Relaxed structures: ZrTiCu2

A uniaxial stress strained ZrTiCu2 along [001]. Positive strain is tensile. Indices refer to the conventional cell of the ordered crystal (Cm). The atoms and the rest of the lattice relaxed, so that the only stress is the imposed one.

ZrTiCu2 (Cm), spin-polarized, unstable to distortion according to a learned potential, relaxed in PBEsol (VASP):
{"group": "Cm", "cell": {"a": 8.8, "b": 6.343, "c": 7.308, "beta": 115.72}, "sites": [["Cu", "4b", 0.0629, 0.2048, 0.3035], ["Cu", "4b", 0.2477, 0.2911, 0.9982], ["Cu", "4b", 0.4409, 0.2083, 0.6939], ["Ti", "2a", 0.0015, 0, 0.9761], ["Ti", "2a", 0.1822, 0.5, 0.6609], ["Ti", "2a", 0.4903, 0, 0.0159], ["Zr", "2a", 0.1655, 0, 0.6749], ["Zr", "2a", 0.3116, 0.5, 0.3556], ["Zr", "2a", 0.3457, 0, 0.3255]]}

ZrTiCu2 (Cm), -0.5% uniaxial strain along [001], spin-polarized, relaxed in PBEsol (VASP):
{"group": "Cm", "cell": {"a": 8.804, "b": 6.346, "c": 7.272, "beta": 115.25}, "sites": [["Cu", "4b", 0.0622, 0.2056, 0.303], ["Cu", "4b", 0.2477, 0.2906, 0.9981], ["Cu", "4b", 0.4417, 0.2089, 0.6944], ["Ti", "2a", 0.0011, 0, 0.9759], ["Ti", "2a", 0.1817, 0.5, 0.6603], ["Ti", "2a", 0.491, 0, 0.0163], ["Zr", "2a", 0.1665, 0, 0.6748], ["Zr", "2a", 0.3122, 0.5, 0.3561], ["Zr", "2a", 0.3444, 0, 0.3255]]}

ZrTiCu2 (Cm), +0.5% uniaxial strain along [001], spin-polarized, relaxed in PBEsol (VASP):
{"group": "Cm", "cell": {"a": 8.82, "b": 6.416, "c": 7.348, "beta": 118.54}, "sites": [["Cu", "4b", 0.0697, 0.2957, 0.3183], ["Cu", "4b", 0.2523, 0.2037, 0.0024], ["Cu", "4b", 0.4266, 0.2982, 0.6825], ["Ti", "2a", 0.0019, 0, 0.0251], ["Ti", "2a", 0.0068, 0.5, 0.9829], ["Ti", "2a", 0.3186, 0, 0.3433], ["Zr", "2a", 0.1526, 0.5, 0.6862], ["Zr", "2a", 0.187, 0, 0.6439], ["Zr", "2a", 0.3358, 0.5, 0.3122]]}

ZrTiCu2 (Cm), +1% uniaxial strain along [001], spin-polarized, relaxed in PBEsol (VASP):
{"group": "Cm", "cell": {"a": 8.82, "b": 6.413, "c": 7.385, "beta": 118.96}, "sites": [["Cu", "4b", 0.0709, 0.296, 0.3193], ["Cu", "4b", 0.2522, 0.2034, 0.0026], ["Cu", "4b", 0.4256, 0.2987, 0.6812], ["Ti", "2a", 0.0014, 0, 0.0246], ["Ti", "2a", 0.0071, 0.5, 0.9834], ["Ti", "2a", 0.3179, 0, 0.3429], ["Zr", "2a", 0.152, 0.5, 0.6865], ["Zr", "2a", 0.1876, 0, 0.6446], ["Zr", "2a", 0.3365, 0.5, 0.3118]]}

ZrTiCu2 (Cm), +1% uniaxial strain along [001], other dimensions held, spin-polarized, relaxed in PBEsol (VASP):
{"group": "Cm", "cell": {"a": 8.815, "b": 6.342, "c": 7.382, "beta": 115.91}, "sites": [["Cu", "4b", 0.0623, 0.2042, 0.3018], ["Cu", "4b", 0.2478, 0.2908, 0.9985], ["Cu", "4b", 0.4413, 0.2082, 0.6949], ["Ti", "2a", 0.0027, 0, 0.9768], ["Ti", "2a", 0.1835, 0.5, 0.663], ["Ti", "2a", 0.489, 0, 0.0147], ["Zr", "2a", 0.1643, 0, 0.6727], ["Zr", "2a", 0.3104, 0.5, 0.3547], ["Zr", "2a", 0.3474, 0, 0.3276]]}
